Relaxed structures: In5Ga2N7

The amount of As in In5Ga2N7 was varied, by putting it in place of one N atom (site 1 of 4) in cells of 28 and 14 atoms. In each cell the atoms and the lattice relaxed.

In5Ga2N7 (I-4m2), relaxed in PBEsol (our DFT code):
{"group": "I-4m2", "cell": {"a": 3.417, "c": 34.107}, "sites": [["Ga", "4e", 0, 0, 0.28], ["In", "2a", 0, 0, 0], ["In", "4e", 0, 0, 0.1519], ["In", "4e", 0, 0, 0.424], ["N", "2c", 0, 0.5, 0.25], ["N", "4f", 0, 0.5, 0.114], ["N", "4f", 0, 0.5, 0.538], ["N", "4f", 0, 0.5, 0.6901]]}

In5Ga2N7 (I-4m2), relaxed in SG4 (VASP):
{"group": "I-4m2", "cell": {"a": 3.414, "c": 34.082}, "sites": [["Ga", "4e", 0, 0, 0.2799], ["In", "2a", 0, 0, 0], ["In", "4e", 0, 0, 0.1522], ["In", "4e", 0, 0, 0.4239], ["N", "2c", 0, 0.5, 0.25], ["N", "4f", 0, 0.5, 0.1142], ["N", "4f", 0, 0.5, 0.5381], ["N", "4f", 0, 0.5, 0.6905]]}

In5Ga2N7 (I-4m2), relaxed in r2SCAN+rVV10 (our DFT code):
{"group": "I-4m2", "cell": {"a": 3.412, "c": 34.105}, "sites": [["Ga", "4e", 0, 0, 0.2799], ["In", "2a", 0, 0, 0], ["In", "4e", 0, 0, 0.1522], ["In", "4e", 0, 0, 0.4239], ["N", "2c", 0, 0.5, 0.25], ["N", "4f", 0, 0.5, 0.1142], ["N", "4f", 0, 0.5, 0.5381], ["N", "4f", 0, 0.5, 0.6904]]}

In5Ga2N7 (I-4m2), relaxed in r2SCAN0 (our DFT code):
{"group": "I-4m2", "cell": {"a": 3.396, "c": 33.947}, "sites": [["Ga", "4e", 0, 0, 0.2799], ["In", "2a", 0, 0, 0], ["In", "4e", 0, 0, 0.152], ["In", "4e", 0, 0, 0.424], ["N", "2c", 0, 0.5, 0.25], ["N", "4f", 0, 0.5, 0.114], ["N", "4f", 0, 0.5, 0.538], ["N", "4f", 0, 0.5, 0.6902]]}

In5Ga2N7 (I-4m2), relaxed in HSE06 (our DFT code):
{"group": "I-4m2", "cell": {"a": 3.415, "c": 34.091}, "sites": [["Ga", "4e", 0, 0, 0.2801], ["In", "2a", 0, 0, 0], ["In", "4e", 0, 0, 0.1518], ["In", "4e", 0, 0, 0.4241], ["N", "2c", 0, 0.5, 0.25], ["N", "4f", 0, 0.5, 0.1139], ["N", "4f", 0, 0.5, 0.538], ["N", "4f", 0, 0.5, 0.6899]]}

As substituting for N (site 1 of 4) in In5Ga2N7 (I-4m2), 7.14% As, relaxed in r2SCAN (our DFT code):
28
Lattice="-3.4811 3.4831 0 -3.4814 -3.4834 0 -1.7407 -1.7417 17.2792" pbc="T T T"
In -3.288 0 0.225
In -0.193 0 0.225
N -3.481 -1.742 1.509
N -3.481 1.741 1.509
In -5.222 -1.707 2.791
In -5.222 1.707 2.791
N -1.741 0 4.035
N -5.222 0 4.09
In -3.495 -3.482 5.338
In -3.468 -0.001 5.338
N -3.481 -1.742 6.618
N -3.481 1.741 6.614
Ga -5.225 -1.739 7.608
Ga -5.219 1.739 7.608
N -5.222 0 8.601
N -1.741 0 8.598
Ga -3.482 -3.475 9.591
Ga -3.481 -0.009 9.591
N -6.962 -1.742 10.56
N -3.481 -1.742 10.606
In -5.254 -1.742 11.861
In -5.189 1.741 11.861
N -5.222 -3.484 13.141
N -5.222 0 13.141
In -3.481 -3.291 14.427
In -3.481 -0.193 14.427
As -6.962 -1.742 15.964
N -3.481 -1.742 15.964

As substituting for N (site 1 of 4) in In5Ga2N7 (I-4m2), 7.14% As, relaxed in PBEsol (our DFT code):
28
Lattice="-3.4736 3.4753 0 -3.4738 -3.4755 0 -1.7369 -1.7377 17.257" pbc="T T T"
In -3.279 0 0.227
In -0.194 0 0.227
N -3.474 -1.738 1.506
N -3.474 1.738 1.506
In -5.211 -1.702 2.785
In -5.21 1.702 2.785
N -1.737 0 4.024
N -5.211 0 4.081
In -3.488 -3.474 5.325
In -3.46 -0.001 5.325
N -3.474 -1.738 6.603
N -3.474 1.738 6.598
Ga -5.214 -1.735 7.593
Ga -5.207 1.735 7.593
N -5.211 0 8.59
N -1.737 0 8.587
Ga -3.474 -3.467 9.583
Ga -3.473 -0.009 9.583
N -6.947 -1.738 10.552
N -3.474 -1.738 10.6
In -5.244 -1.738 11.851
In -5.177 1.737 11.851
N -5.211 -3.476 13.129
N -5.211 0 13.129
In -3.474 -3.282 14.409
In -3.474 -0.194 14.409
As -6.947 -1.738 15.946
N -3.474 -1.738 15.945

As substituting for N (site 1 of 4) in In5Ga2N7 (I-4m2), 7.14% As, relaxed in SG4 (VASP):
28
Lattice="-3.4718 3.4741 0 -3.4722 -3.4745 0 -1.7361 -1.7372 17.2272" pbc="T T T"
In -3.276 0 0.228
In -0.196 0 0.228
N -3.472 -1.737 1.507
N -3.472 1.737 1.507
In -5.208 -1.701 2.786
In -5.208 1.701 2.786
N -1.736 0 4.024
N -5.208 0 4.083
In -3.487 -3.473 5.326
In -3.457 -0.001 5.326
N -3.472 -1.737 6.604
N -3.472 1.737 6.599
Ga -5.211 -1.734 7.586
Ga -5.204 1.734 7.586
N -5.208 0 8.575
N -1.736 0 8.571
Ga -3.473 -3.465 9.559
Ga -3.471 -0.009 9.559
N -6.944 -1.737 10.52
N -3.472 -1.737 10.57
In -5.241 -1.737 11.82
In -5.174 1.737 11.82
N -5.208 -3.475 13.097
N -5.208 0 13.098
In -3.472 -3.279 14.378
In -3.472 -0.196 14.378
As -6.944 -1.737 15.915
N -3.472 -1.737 15.915

As substituting for N (site 1 of 4) in In5Ga2N7 (I-4m2), 7.14% As, relaxed in r2SCAN+rVV10 (our DFT code):
28
Lattice="-3.4719 3.473 0 -3.4724 -3.4734 0 -1.7362 -1.7367 17.2299" pbc="T T T"
In -3.278 0 0.225
In -0.194 0 0.225
N -3.472 -1.737 1.506
N -3.472 1.736 1.506
In -5.209 -1.701 2.784
In -5.208 1.701 2.784
N -1.736 0 4.025
N -5.208 0 4.082
In -3.487 -3.472 5.325
In -3.458 -0.001 5.325
N -3.472 -1.737 6.603
N -3.472 1.736 6.598
Ga -5.212 -1.734 7.587
Ga -5.205 1.733 7.587
N -5.208 0 8.577
N -1.736 0 8.573
Ga -3.473 -3.465 9.562
Ga -3.471 -0.009 9.562
N -6.944 -1.737 10.526
N -3.472 -1.737 10.573
In -5.241 -1.737 11.824
In -5.175 1.736 11.824
N -5.208 -3.474 13.102
N -5.208 0 13.102
In -3.472 -3.28 14.383
In -3.472 -0.194 14.383
As -6.944 -1.737 15.919
N -3.472 -1.737 15.918

As substituting for N (site 1 of 4) in In5Ga2N7 (I-4m2), 7.14% As, relaxed in r2SCAN0 (our DFT code):
28
Lattice="-3.4609 3.4603 0 -3.461 -3.4604 0 -1.7305 -1.7302 17.1009" pbc="T T T"
In -3.272 0 0.216
In -0.189 0 0.216
N -3.461 -1.73 1.494
N -3.461 1.73 1.493
In -5.192 -1.695 2.758
In -5.191 1.695 2.758
N -5.191 0 4.047
N -1.73 0 3.994
In -3.474 -3.459 5.281
In -3.448 -0.001 5.281
N -3.461 -1.73 6.546
N -3.461 1.73 6.542
Ga -5.195 -1.727 7.53
Ga -5.188 1.727 7.53
N -5.191 0 8.513
N -1.73 0 8.51
Ga -3.462 -3.452 9.493
Ga -3.46 -0.008 9.493
N -6.922 -1.73 10.455
N -3.461 -1.73 10.501
In -5.224 -1.73 11.741
In -5.159 1.73 11.741
N -5.191 -3.46 13.006
N -5.191 0 13.006
In -3.461 -3.272 14.284
In -3.461 -0.188 14.284
As -6.922 -1.73 15.801
N -3.461 -1.73 15.8

As substituting for N (site 1 of 4) in In5Ga2N7 (I-4m2), 7.14% As, relaxed in HSE06 (our DFT code):
28
Lattice="-3.4794 3.4784 0 -3.4795 -3.4784 0 -1.7397 -1.7392 17.1936" pbc="T T T"
In -3.289 0 0.216
In -0.19 0 0.216
N -3.479 -1.739 1.501
N -3.479 1.739 1.5
In -5.219 -1.704 2.769
In -5.219 1.704 2.769
N -1.74 0 4.01
N -5.219 0 4.063
In -3.492 -3.477 5.301
In -3.467 -0.001 5.301
N -3.479 -1.739 6.573
N -3.479 1.739 6.569
Ga -5.222 -1.736 7.565
Ga -5.216 1.736 7.565
N -5.219 0 8.559
N -1.74 0 8.555
Ga -3.48 -3.47 9.549
Ga -3.479 -0.008 9.549
N -6.959 -1.739 10.52
N -3.479 -1.739 10.566
In -5.252 -1.739 11.813
In -5.186 1.739 11.813
N -5.219 -3.478 13.082
N -5.219 0 13.082
In -3.48 -3.289 14.365
In -3.479 -0.19 14.365
As -6.959 -1.739 15.889
N -3.479 -1.739 15.888

As substituting for N (site 1 of 4) in In5Ga2N7 (I-4m2), 14.3% As, relaxed in r2SCAN (our DFT code):
14
Lattice="0 -3.5126 0 -3.5095 0 0 1.7548 -1.7563 -17.8411" pbc="T T T"
In -1.755 -1.756 -17.301
N -1.755 -3.513 -16.057
In 0 -3.513 -14.759
N 0 -1.756 -13.512
In -1.755 -1.756 -12.238
N -1.755 -3.513 -10.971
Ga 0 -3.513 -9.993
N 0 -1.756 -9.007
Ga -1.755 -1.756 -8.035
N -1.755 -3.513 -7.044
In 0 -3.513 -5.788
N 0 -1.756 -4.497
In -1.755 -1.756 -3.249
As -1.755 -3.513 -1.357

As substituting for N (site 1 of 4) in In5Ga2N7 (I-4m2), 14.3% As, relaxed in PBEsol (our DFT code):
14
Lattice="0 -3.5019 0 -3.4858 0 0 1.7429 -1.751 -17.9093" pbc="T T T"
In -1.743 -1.751 -17.348
N -1.743 -3.502 -16.112
In 0 -3.502 -14.809
N 0 -1.751 -13.566
In -1.743 -1.751 -12.287
N -1.743 -3.502 -11.022
Ga 0 -3.502 -10.036
N 0 -1.751 -9.045
Ga -1.743 -1.751 -8.063
N -1.743 -3.502 -7.069
In 0 -3.502 -5.809
N 0 -1.751 -4.519
In -1.743 -1.751 -3.271
As -1.743 -3.502 -1.364

As substituting for N (site 1 of 4) in In5Ga2N7 (I-4m2), 14.3% As, relaxed in SG4 (VASP):
14
Lattice="0 -3.4999 0 -3.478 0 0 1.739 -1.75 -17.9152" pbc="T T T"
In -1.739 -1.75 -17.344
N -1.739 -3.5 -16.112
In 0 -3.5 -14.804
N 0 -1.75 -13.561
In -1.739 -1.75 -12.28
N -1.739 -3.5 -11.014
Ga 0 -3.5 -10.033
N 0 -1.75 -9.05
Ga -1.739 -1.75 -8.073
N -1.739 -3.5 -7.086
In 0 -3.5 -5.822
N 0 -1.75 -4.533
In -1.739 -1.75 -3.284
As -1.739 -3.5 -1.368

As substituting for N (site 1 of 4) in In5Ga2N7 (I-4m2), 14.3% As, relaxed in r2SCAN+rVV10 (our DFT code):
14
Lattice="0 -3.5034 0 -3.5004 0 0 1.7502 -1.7517 -17.7783" pbc="T T T"
In -1.75 -1.752 -17.24
N -1.75 -3.503 -15.999
In 0 -3.503 -14.706
N 0 -1.752 -13.462
In -1.75 -1.752 -12.192
N -1.75 -3.503 -10.929
Ga 0 -3.503 -9.956
N 0 -1.752 -8.976
Ga -1.75 -1.752 -8.009
N -1.75 -3.503 -7.023
In 0 -3.503 -5.771
N 0 -1.752 -4.484
In -1.75 -1.752 -3.239
As -1.75 -3.503 -1.353

As substituting for N (site 1 of 4) in In5Ga2N7 (I-4m2), 14.3% As, relaxed in HSE06 (our DFT code):
14
Lattice="0 -3.5089 0 -3.5057 0 0 1.7528 -1.7545 -17.7813" pbc="T T T"
In -1.753 -1.754 -17.242
N -1.753 -3.509 -16.002
In 0 -3.509 -14.714
N 0 -1.754 -13.472
In -1.753 -1.754 -12.205
N -1.753 -3.509 -10.947
Ga 0 -3.509 -9.963
N 0 -1.754 -8.978
Ga -1.753 -1.754 -8.004
N -1.753 -3.509 -7.009
In 0 -3.509 -5.761
N 0 -1.754 -4.478
In -1.753 -1.754 -3.235
As -1.753 -3.509 -1.35
